RuCo2Cu3 (Cm)

RuCo2Cu3 was modelled from RuRh2Cu3 (Cm; itself made from Rh by substitution) by replacing Rh by Co.

Method
We optimised the atoms and lattice with plane-wave PBE in VASP, keeping the symmetry. For comparison we relaxed it with the machine-learned potential MACE-MPA-0.

Computing times, on virtual CPUs of a shared server
Method | k-points | One run
PBE (VASP) | 13×7×13 | 3 min on 16 CPUs
MACE-MPA-0 | n/a | under 1 s on 1 CPU
One run is the wall time to compute the 6-atom cell from scratch, at fixed geometry with those k-points, plus any analysis of its bands, orbitals and charges, which differs between methods.

The density of states is a broadened average over interpolated bands, and can be 20% or more from the value at the Fermi level itself. The spins were started parallel, and another order may lie lower.

Properties
Property | PBE | MACE-MPA-0
Formation energy (eV/atom) | 0.194 | 0.197
Spin moment per atom (μB) | 0.59 | n/a
Volume per atom (Å³) | 12.04 | 12.03
Bulk modulus (GPa) | n/a | 164
Density of states at E_F (states/eV per atom) | 0.99 | n/a

It has no band gap in PBE, and the states at the Fermi level are mainly Co d and Ru d.

Stability
At 0 K, MACE-MPA-0 finds no imaginary vibration in a supercell of 48 atoms. In PBE it is unstable against its elements.

Structure
data_RuCo2Cu3
_symmetry_space_group_name_H-M 'Cm'
_symmetry_Int_Tables_number 8
_cell_length_a 11.165
_cell_length_b 2.558
_cell_length_c 5.197
_cell_angle_alpha 90
_cell_angle_beta 103.19
_cell_angle_gamma 90
loop_
_atom_site_label
_atom_site_fract_x
_atom_site_fract_y
_atom_site_fract_z
Cu1 0.9947 0 0.0024
Cu2 0.3355 0 0.6577
Cu3 0.3359 0 0.1786
Ru1 0.6638 0 0.8308
Co1 0.0091 0 0.501
Co2 0.661 0 0.3295